Relaxed structures: ZrO2

Films of ZrO2 with (100) faces were cut to different thicknesses. Each has the bulk's composition, and bare surfaces. The in-plane lattice was held at the bulk's, and all atoms relaxed.

The (100) surface of ZrO2 (C2/m), 6.3 Å film, relaxed in r2SCAN (VASP):
12
Lattice="3.9886 0 0 0 7.0588 0 0 0 17.8314" pbc="T T F"
O 0 3.181 6.735
O 0 6.71 6.735
Zr 0 1.367 7.671
Zr 0 4.897 7.671
O 1.994 1.472 8.339
O 1.994 5.002 8.339
O 0 0.103 9.492
O 0 3.632 9.492
Zr 1.994 0.208 10.16
Zr 1.994 3.737 10.16
O 1.994 1.924 11.097
O 1.994 5.453 11.097

The (100) surface of ZrO2 (C2/m), 6.3 Å film, relaxed in PBEsol (Quantum ESPRESSO):
12
Lattice="3.9755 0 0 0 7.0262 0 0 0 17.8314" pbc="T T F"
O 0 3.152 6.744
O 0 6.665 6.743
Zr 0 1.345 7.68
Zr 0 4.858 7.68
O 1.988 1.455 8.335
O 1.988 4.969 8.336
O 0 0.112 9.496
O 0 3.626 9.496
Zr 1.988 0.223 10.151
Zr 1.988 3.736 10.151
O 1.988 1.929 11.088
O 1.988 5.442 11.088

The (100) surface of ZrO2 (C2/m), 12.6 Å film, relaxed in r2SCAN (VASP):
24
Lattice="3.9886 0 0 0 7.0588 0 0 0 24.1502" pbc="T T F"
O 0 6.609 6.623
O 0 3.363 7.043
Zr 0 1.346 7.426
O 1.994 1.368 7.943
Zr 0 5.086 7.948
O 1.994 5.339 8.678
O 0 0.294 9.288
Zr 1.994 0.463 9.906
O 0 4.253 10.008
Zr 1.994 4.167 10.633
O 1.994 2.182 10.726
O 1.994 6.165 11.413
O 1.994 4.044 12.737
O 1.994 0.968 13.424
Zr 1.994 6.042 13.517
O 0 5.957 14.142
Zr 1.994 2.687 14.244
O 0 2.856 14.862
O 1.994 4.87 15.473
O 1.994 1.782 16.207
Zr 0 5.123 16.202
Zr 0 1.804 16.724
O 0 6.846 17.107
O 0 3.6 17.527

The (100) surface of ZrO2 (C2/m), 12.6 Å film, relaxed in PBEsol (Quantum ESPRESSO):
24
Lattice="3.9755 0 0 0 7.0262 0 0 0 24.1502" pbc="T T F"
O 0 6.576 6.648
O 0 3.343 7.07
Zr 0 1.333 7.459
O 1.988 1.358 7.965
Zr 0 5.06 7.973
O 1.988 5.316 8.694
O 0 0.29 9.308
Zr 1.988 0.464 9.917
O 0 4.235 10.017
Zr 1.988 4.156 10.633
O 1.988 2.176 10.737
O 1.988 6.137 11.418
O 1.988 4.025 12.732
O 1.988 0.96 13.413
Zr 1.988 6.006 13.517
O 0 5.927 14.134
Zr 1.988 2.672 14.233
O 0 2.846 14.842
O 1.988 4.846 15.456
O 1.988 1.778 16.185
Zr 0 5.102 16.178
Zr 0 1.802 16.691
O 0 6.819 17.081
O 0 3.586 17.502

The (100) surface of ZrO2 (C2/m), 19.0 Å film, relaxed in r2SCAN (VASP):
36
Lattice="3.9886 0 0 0 7.0588 0 0 0 30.469" pbc="T T F"
O 0 6.58 6.604
O 0 3.371 7.055
Zr 0 1.34 7.364
O 1.994 1.367 7.867
Zr 0 5.089 7.967
O 1.994 5.358 8.691
O 0 0.333 9.236
Zr 1.994 0.501 9.836
O 0 4.312 10.06
O 1.994 2.211 10.682
Zr 1.994 4.195 10.693
O 1.994 6.265 11.389
O 1.994 4.105 12.774
Zr 1.994 6.211 13.439
O 1.994 1.128 13.665
O 0 6.048 13.978
Zr 1.994 2.891 14.426
O 0 3.152 15.055
O 1.994 5.103 15.413
Zr 0 5.364 16.043
O 1.994 2.207 16.49
O 0 0.069 16.804
Zr 0 2.044 17.03
O 0 4.15 17.695
O 0 1.99 19.08
Zr 0 4.06 19.776
O 0 6.044 19.787
O 1.994 3.943 20.409
Zr 0 0.695 20.633
O 1.994 0.863 21.233
O 0 2.896 21.777
Zr 1.994 3.166 22.502
O 0 6.888 22.602
Zr 1.994 6.915 23.105
O 1.994 4.884 23.414
O 1.994 1.675 23.865

The (100) surface of ZrO2 (C2/m), 19.0 Å film, relaxed in PBEsol (Quantum ESPRESSO):
36
Lattice="3.9755 0 0 0 7.0262 0 0 0 30.469" pbc="T T F"
O 0 6.545 6.645
O 0 3.35 7.099
Zr 0 1.326 7.413
O 1.988 1.356 7.906
Zr 0 5.062 8.008
O 1.988 5.333 8.725
O 0 0.325 9.272
Zr 1.988 0.499 9.863
O 0 4.291 10.084
O 1.988 2.202 10.709
Zr 1.988 4.182 10.71
O 1.988 6.234 11.41
O 1.988 4.083 12.785
Zr 1.988 6.174 13.453
O 1.988 1.119 13.67
O 0 6.021 13.987
Zr 1.988 2.876 14.432
O 0 3.14 15.055
O 1.988 5.077 15.414
Zr 0 5.34 16.037
O 1.988 2.196 16.482
O 0 0.071 16.799
Zr 0 2.043 17.016
O 0 4.133 17.684
O 0 1.982 19.059
Zr 0 4.035 19.759
O 0 6.015 19.76
O 1.988 3.926 20.385
Zr 0 0.692 20.606
O 1.988 0.866 21.197
O 0 2.884 21.744
Zr 1.988 3.155 22.461
O 0 6.86 22.563
Zr 1.988 6.891 23.055
O 1.988 4.867 23.37
O 1.988 1.671 23.824
